Relaxed structures: YCoAl2

A uniaxial stress strained YCoAl2 along [100]. Positive strain is tensile. The atoms and the rest of the lattice relaxed, so that the only stress is the imposed one.

YCoAl2 (Cmcm), relaxed in AM05 (VASP):
{"group": "Cmcm", "cell": {"a": 4.003, "b": 9.838, "c": 6.97}, "sites": [["Al", "8f", 0, 0.3404, 0.5559], ["Co", "4c", 0, 0.2161, 0.25], ["Y", "4c", 0, 0.0601, 0.75]]}

YCoAl2 (Cmcm), relaxed in r2SCAN+SOC (our DFT code):
{"group": "Cmcm", "cell": {"a": 4.003, "b": 10.154, "c": 6.949}, "sites": [["Al", "8f", 0, 0.3354, 0.5569], ["Co", "4c", 0, 0.2158, 0.25], ["Y", "4c", 0, 0.0582, 0.75]]}

YCoAl2 (Cmcm), relaxed in MS-PBEl (VASP):
{"group": "Cmcm", "cell": {"a": 4.003, "b": 10.131, "c": 7.005}, "sites": [["Al", "8f", 0, 0.3376, 0.5564], ["Co", "4c", 0, 0.217, 0.25], ["Y", "4c", 0, 0.0586, 0.75]]}

YCoAl2 (Cmcm), relaxed in HSE06 (our DFT code):
{"group": "Cmcm", "cell": {"a": 4.009, "b": 9.991, "c": 6.981}, "sites": [["Al", "8f", 0, 0.3349, 0.5561], ["Co", "4c", 0, 0.2146, 0.25], ["Y", "4c", 0, 0.056, 0.75]]}

YCoAl2 (Cmcm), relaxed in HISS (our DFT code):
{"group": "Cmcm", "cell": {"a": 4.003, "b": 9.979, "c": 6.952}, "sites": [["Al", "8f", 0, 0.3332, 0.5565], ["Co", "4c", 0, 0.214, 0.25], ["Y", "4c", 0, 0.0548, 0.75]]}

YCoAl2 (Cmcm), +0.5% uniaxial strain along [100], relaxed in r2SCAN (our DFT code):
{"group": "Cmcm", "cell": {"a": 4.023, "b": 10.14, "c": 6.935}, "sites": [["Al", "8f", 0, 0.3353, 0.5568], ["Co", "4c", 0, 0.2153, 0.25], ["Y", "4c", 0, 0.0581, 0.75]]}

YCoAl2 (Cmcm), +0.5% uniaxial strain along [100], relaxed in PBEsol (our DFT code):
{"group": "Cmcm", "cell": {"a": 4.015, "b": 9.876, "c": 6.946}, "sites": [["Al", "8f", 0, 0.3398, 0.5559], ["Co", "4c", 0, 0.2155, 0.25], ["Y", "4c", 0, 0.0599, 0.75]]}

YCoAl2 (Cmcm), +0.5% uniaxial strain along [100], relaxed in r2SCAN+SOC (our DFT code):
{"group": "Cmcm", "cell": {"a": 4.023, "b": 10.137, "c": 6.935}, "sites": [["Al", "8f", 0, 0.3354, 0.5568], ["Co", "4c", 0, 0.2152, 0.25], ["Y", "4c", 0, 0.0582, 0.75]]}

YCoAl2 (Cmcm), +0.5% uniaxial strain along [100], relaxed in HSE06 (our DFT code):
{"group": "Cmcm", "cell": {"a": 4.028, "b": 9.975, "c": 6.969}, "sites": [["Al", "8f", 0, 0.335, 0.5562], ["Co", "4c", 0, 0.2142, 0.25], ["Y", "4c", 0, 0.0559, 0.75]]}

YCoAl2 (Cmcm), +1% uniaxial strain along [100], relaxed in r2SCAN (our DFT code):
{"group": "Cmcm", "cell": {"a": 4.043, "b": 10.122, "c": 6.923}, "sites": [["Al", "8f", 0, 0.3354, 0.5568], ["Co", "4c", 0, 0.2147, 0.25], ["Y", "4c", 0, 0.0582, 0.75]]}

YCoAl2 (Cmcm), +1% uniaxial strain along [100], relaxed in PBEsol (our DFT code):
{"group": "Cmcm", "cell": {"a": 4.035, "b": 9.852, "c": 6.934}, "sites": [["Al", "8f", 0, 0.34, 0.5558], ["Co", "4c", 0, 0.2149, 0.25], ["Y", "4c", 0, 0.06, 0.75]]}

YCoAl2 (Cmcm), +1% uniaxial strain along [100], relaxed in r2SCAN+SOC (our DFT code):
{"group": "Cmcm", "cell": {"a": 4.043, "b": 10.119, "c": 6.923}, "sites": [["Al", "8f", 0, 0.3355, 0.5568], ["Co", "4c", 0, 0.2147, 0.25], ["Y", "4c", 0, 0.0582, 0.75]]}

YCoAl2 (Cmcm), +1% uniaxial strain along [100], relaxed in HSE06 (our DFT code):
{"group": "Cmcm", "cell": {"a": 4.048, "b": 9.959, "c": 6.955}, "sites": [["Al", "8f", 0, 0.3351, 0.5562], ["Co", "4c", 0, 0.2137, 0.25], ["Y", "4c", 0, 0.0559, 0.75]]}

YCoAl2 (Cmcm), +1.5% uniaxial strain along [100], relaxed in r2SCAN (our DFT code):
{"group": "Cmcm", "cell": {"a": 4.063, "b": 10.103, "c": 6.91}, "sites": [["Al", "8f", 0, 0.3355, 0.5568], ["Co", "4c", 0, 0.2142, 0.25], ["Y", "4c", 0, 0.0582, 0.75]]}

YCoAl2 (Cmcm), +1.5% uniaxial strain along [100], relaxed in PBEsol (our DFT code):
{"group": "Cmcm", "cell": {"a": 4.055, "b": 9.828, "c": 6.922}, "sites": [["Al", "8f", 0, 0.3402, 0.5558], ["Co", "4c", 0, 0.2143, 0.25], ["Y", "4c", 0, 0.0601, 0.75]]}

YCoAl2 (Cmcm), +1.5% uniaxial strain along [100], relaxed in AM05 (VASP):
{"group": "Cmcm", "cell": {"a": 4.062, "b": 9.768, "c": 6.934}, "sites": [["Al", "8f", 0, 0.341, 0.5559], ["Co", "4c", 0, 0.2144, 0.25], ["Y", "4c", 0, 0.0604, 0.75]]}

YCoAl2 (Cmcm), +1.5% uniaxial strain along [100], relaxed in r2SCAN+SOC (our DFT code):
{"group": "Cmcm", "cell": {"a": 4.063, "b": 10.101, "c": 6.91}, "sites": [["Al", "8f", 0, 0.3356, 0.5567], ["Co", "4c", 0, 0.2141, 0.25], ["Y", "4c", 0, 0.0583, 0.75]]}

YCoAl2 (Cmcm), +1.5% uniaxial strain along [100], relaxed in MS-PBEl (VASP):
{"group": "Cmcm", "cell": {"a": 4.063, "b": 10.078, "c": 6.963}, "sites": [["Al", "8f", 0, 0.3379, 0.5564], ["Co", "4c", 0, 0.2152, 0.25], ["Y", "4c", 0, 0.0587, 0.75]]}

YCoAl2 (Cmcm), +1.5% uniaxial strain along [100], relaxed in HSE06 (our DFT code):
{"group": "Cmcm", "cell": {"a": 4.068, "b": 9.943, "c": 6.942}, "sites": [["Al", "8f", 0, 0.3352, 0.5561], ["Co", "4c", 0, 0.2132, 0.25], ["Y", "4c", 0, 0.0558, 0.75]]}

YCoAl2 (Cmcm), +1.5% uniaxial strain along [100], relaxed in HISS (our DFT code):
{"group": "Cmcm", "cell": {"a": 4.063, "b": 9.934, "c": 6.912}, "sites": [["Al", "8f", 0, 0.3335, 0.5564], ["Co", "4c", 0, 0.2126, 0.25], ["Y", "4c", 0, 0.0546, 0.75]]}

YCoAl2 (Cmcm), +1.5% uniaxial strain along [100], other dimensions held, relaxed in r2SCAN (our DFT code):
{"group": "Cmcm", "cell": {"a": 4.063, "b": 10.156, "c": 6.948}, "sites": [["Al", "8f", 0, 0.3347, 0.557], ["Co", "4c", 0, 0.2147, 0.25], ["Y", "4c", 0, 0.0579, 0.75]]}

YCoAl2 (Cmcm), +1.5% uniaxial strain along [100], other dimensions held, relaxed in PBEsol (our DFT code):
{"group": "Cmcm", "cell": {"a": 4.055, "b": 9.9, "c": 6.959}, "sites": [["Al", "8f", 0, 0.3392, 0.556], ["Co", "4c", 0, 0.215, 0.25], ["Y", "4c", 0, 0.0596, 0.75]]}

YCoAl2 (Cmcm), +1.5% uniaxial strain along [100], other dimensions held, relaxed in r2SCAN+SOC (our DFT code):
{"group": "Cmcm", "cell": {"a": 4.063, "b": 10.154, "c": 6.949}, "sites": [["Al", "8f", 0, 0.3348, 0.557], ["Co", "4c", 0, 0.2147, 0.25], ["Y", "4c", 0, 0.0579, 0.75]]}

YCoAl2 (Cmcm), +1.5% uniaxial strain along [100], other dimensions held, relaxed in HSE06 (our DFT code):
{"group": "Cmcm", "cell": {"a": 4.068, "b": 9.99, "c": 6.983}, "sites": [["Al", "8f", 0, 0.3344, 0.5564], ["Co", "4c", 0, 0.2138, 0.25], ["Y", "4c", 0, 0.0554, 0.75]]}
